Trigonal MgSiO3 from first principles

MgSiO3 was derived from ZnSiO3 (R32; itself made from Ga2O3 by substitution) by replacing Zn by Mg.

Method
We optimised the atoms and lattice with plane-wave PBEsol in VASP, keeping the symmetry. We then ran G0W0@PBE (VASP) and the hybrid PBE0@PBE (GPAW) on the result. For comparison we relaxed it with the machine-learned potential MACE-MPA-0.

Computing times, on virtual CPUs of a shared server
Method | k-points | One run
PBEsol (VASP) | 7×7×7 | not given
PBE0@PBE (GPAW) | 4×4×4 | 6.4 min on 2 CPUs
G0W0@PBE (VASP) | 3×3×3 | not given
MACE-MPA-0 | n/a | under 1 s on 1 CPU
One run is the wall time to compute the 10-atom cell from scratch, at fixed geometry with those k-points, plus any analysis of its bands, orbitals and charges, which differs between methods.

The G0W0@PBE gap is rough, as its k-mesh is coarse.

Properties
Property | Method and value
Band gap (eV) | PBEsol gives 5.02, G0W0@PBE gives 7.87, PBE0@PBE gives 7.84
Formation energy (eV/atom) | PBEsol gives −2.767, MACE-MPA-0 gives −2.747
Volume per atom (Å³) | PBEsol gives 8.72, MACE-MPA-0 gives 8.93
Bulk modulus (GPa) | MACE-MPA-0 gives 205
Harmonic-mean electron mass (m_e) | PBEsol gives 0.383

In PBEsol the gap is indirect; the valence edge is mainly O p; the conduction edge is mainly O s and Si s.

Experiment
A sample of this composition has been made, with a cell that fits R-3 (Reynard et al., 1996).

Stability
At 0 K, MACE-MPA-0 finds no imaginary vibration in a supercell of 80 atoms.

Structure
Trigonal, R32 (No. 155, hexagonal axes), with a = 4.858 Å, c = 12.800 Å
O 9d (0, 0.7263, 0), 9e (0, 0.3478, 1/2)
Si 6c (0, 0, 0.0984)
Mg 6c (0, 0, 0.3933)

Mg has 6 O at 1.94 to 2.17 Å; Si has 6 O at 1.81 to 1.83 Å.